Trigonal TiNbC from first principles

The starting structure is that of Nb2C (P-3m1), with half of the Nb replaced by Ti in one ordered arrangement.

We optimised the atoms and lattice with plane-wave PBEsol in Quantum ESPRESSO, keeping the symmetry. For comparison we relaxed it with the machine-learned potential PET-MAD-S 1.6.

Computing times, on virtual CPUs of a shared server
Method | k-points | One run
PBEsol (Quantum ESPRESSO) | 14×14×8 | 53 s on 4 CPUs
PET-MAD-S 1.6 | n/a | under 1 s on 1 CPU
One run is the wall time to compute the 3-atom cell from scratch, at fixed geometry with those k-points, plus any analysis of its bands, orbitals and charges, which differs between methods.

The density of states is a broadened average over interpolated bands, and can be 20% or more from the value at the Fermi level itself. The formation energy's elemental references include diamond-cubic C. The Fermi velocity is from interpolated bands, which at times puts it 10 to 20% too low.

The crystal is trigonal (P3m1). Its primitive cell in JSON:
{"lattice_angstrom": [[3.0579, 0.0, 0.0], [-1.529, 2.6482, 0.0], [0.0, 0.0, 4.8959]], "species": ["C", "Ti", "Nb"], "fractional": [[0.0, 0.0, 0.0067], [0.3333, 0.6667, 0.2449], [0.6667, 0.3333, 0.7484]]}

At 0 K, PBEsol in the program GPAW finds it unstable against strain.

Method | Formation energy (eV/atom) | Volume per atom (Å³) | Density of states at E_F (states/eV per atom) | Mean Fermi velocity (10⁵ m/s)
PBEsol | −0.607 | 13.22 | 0.97 | 2.6
PET-MAD-S 1.6 | −0.733 | 13.61 | n/a | n/a

It has no band gap in PBEsol, and the states at the Fermi level are mainly Ti d and Nb d.